Ca2Ni7P4 (Pmn21)

The starting structure is Materials Project mp-510001.

VASP relaxed the atoms and the lattice in PBE, with PBE PAW potentials (P, Ca_pv, Ni_pv), a 520 eV cutoff, Gaussian smearing of 0.1 eV and 7×3×3 k-points along the computed cell's own vectors. The spins are collinear and spin–orbit coupling is left out, so no moment has an orbital part. An atom's moment is the part within a sphere round it, so the atoms' moments needn't add up to the cell's.

Computing times, on virtual CPUs of a shared server
Method | k-points | Work | Runs | Total CPU time
PBE (VASP) | 7×3×3 | 1 cell of 26 atoms, relaxed | 4 | 5.9 h
A total includes any relaxation, mostly from another method's geometry, and further runs for band edges, spin states, other properties or references, whose cells and meshes can differ.

The PBE formation energy is against the pure elements, each relaxed by the same method, and has no fitted corrections. In a test on known compounds, such values lay typically 0.05 eV per atom from measured enthalpies, and over 0.18 in one case of ten. It doesn't show whether the crystal is stable against other compounds.

The crystal is orthorhombic (Pmn21). Its 26-atom cell in extended XYZ format, in Å:
26
Lattice="3.6848 0 0 0 9.1821 0 0 0 10.3447" pbc="T T T"
P 0 1.661 9.222
P 1.842 7.521 4.05
P 0 7.75 0.863
P 1.842 1.432 6.035
P 0 7.457 7.368
P 1.842 1.725 2.196
P 0 4.389 4.749
P 1.842 4.793 9.921
Ca 0 0.551 4.083
Ca 1.842 8.631 9.255
Ca 0 4.026 1.846
Ca 1.842 5.156 7.019
Ni 0 0.542 7.247
Ni 1.842 8.64 2.075
Ni 0 6.679 5.262
Ni 1.842 2.503 0.089
Ni 0 0.881 0.989
Ni 1.842 8.301 6.162
Ni 0 6.867 2.827
Ni 1.842 2.315 7.999
Ni 0 2.793 6.21
Ni 1.842 6.389 1.038
Ni 0 6.287 9.445
Ni 1.842 2.895 4.272
Ni 0 3.816 9.034
Ni 1.842 5.366 3.862

Spin moments in μB, in the same order of atoms:
PBE: 0.00 0.00 0.00 0.00 0.00 0.00 0.00 0.00 0.00 0.00 0.00 0.00 0.00 0.00 0.00 0.00 0.00 0.00 0.00 0.00 0.00 0.00 0.00 0.00 0.00 0.00

Property | Method and value
Net spin moment of the 26-atom cell | PBE gives 0.00 μB
Formation energy | PBE gives −0.760 eV/atom
Volume | PBE gives 13.46 Å³ per atom

In PBE the state given has no atom with a moment of 0.1 μB or more, and no gap or one of under 0.1 eV. Its spins started with sizes of 1.5 μB on Ni. The crystal was first relaxed from a start with parallel spins, and two other patterns of signs were then tried at that geometry. Both ended with much the same moments as the first. An order that wasn't tried may lie lower. The relaxation kept the symmetry of the atoms and their starting spins. Any distortions of under 0.02 Å were then averaged out.

The measured lattice constant a is 3.703 Å (Wurth et al., 2001), while PBE gives 3.685 Å. The measured lattice constant b is 9.209 Å (Wurth et al., 2001), while PBE gives 9.182 Å. The measured lattice constant c is 10.378 Å (Wurth et al., 2001), while PBE gives 10.345 Å.